Relaxed structures: WMo3Te8

A uniaxial stress strained WMo3Te8 along [001]. Positive strain is tensile. Indices refer to the conventional cell of the ordered crystal (Imm2). On the hexagonal axes of the simpler crystal in which Mo and W aren't told apart, [001] is of the type <10-10>. The atoms and the rest of the lattice relaxed, so that the only stress is the imposed one.

WMo3Te8 (Imm2), +1.2% uniaxial strain along [001], relaxed in rev-vdW-DF2 (VASP):
{"group": "Imm2", "cell": {"a": 3.527, "b": 28.069, "c": 6.196}, "sites": [["Mo", "2a", 0, 0, 0.6676], ["Mo", "4d", 0, 0.25, 0.3332], ["Te", "4d", 0, 0.0645, 0.335], ["Te", "4d", 0, 0.1856, 0.6656], ["Te", "4d", 0, 0.3145, 0.6653], ["Te", "4d", 0, 0.4354, 0.3341], ["W", "2b", 0, 0.5, 0.6658]]}

WMo3Te8 (Imm2), +2.4% uniaxial strain along [001], relaxed in rev-vdW-DF2 (VASP):
{"group": "Imm2", "cell": {"a": 3.518, "b": 27.996, "c": 6.27}, "sites": [["Mo", "2a", 0, 0, 0.332], ["Mo", "4d", 0, 0.25, 0.6671], ["Te", "4d", 0, 0.0644, 0.6637], ["Te", "4d", 0, 0.1856, 0.3359], ["Te", "4d", 0, 0.3144, 0.336], ["Te", "4d", 0, 0.4354, 0.6645], ["W", "2b", 0, 0.5, 0.334]]}

WMo3Te8 (Imm2), +3.6% uniaxial strain along [001], relaxed in rev-vdW-DF2 (VASP):
{"group": "Imm2", "cell": {"a": 3.511, "b": 27.925, "c": 6.343}, "sites": [["Mo", "2a", 0, 0, 0.6683], ["Mo", "4d", 0, 0.25, 0.3327], ["Te", "4d", 0, 0.0643, 0.3374], ["Te", "4d", 0, 0.1857, 0.6629], ["Te", "4d", 0, 0.3143, 0.6629], ["Te", "4d", 0, 0.4355, 0.3368], ["W", "2b", 0, 0.5, 0.6661]]}

WMo3Te8 (Imm2), +3.6% uniaxial strain along [001], other dimensions held, relaxed in rev-vdW-DF2 (VASP):
{"group": "Imm2", "cell": {"a": 3.535, "b": 28.136, "c": 6.343}, "sites": [["Mo", "2a", 0, 0, 0.6681], ["Mo", "4d", 0, 0.25, 0.3329], ["Te", "4d", 0, 0.0638, 0.3366], ["Te", "4d", 0, 0.1863, 0.6637], ["Te", "4d", 0, 0.3138, 0.6636], ["Te", "4d", 0, 0.4361, 0.3361], ["W", "2b", 0, 0.5, 0.6659]]}
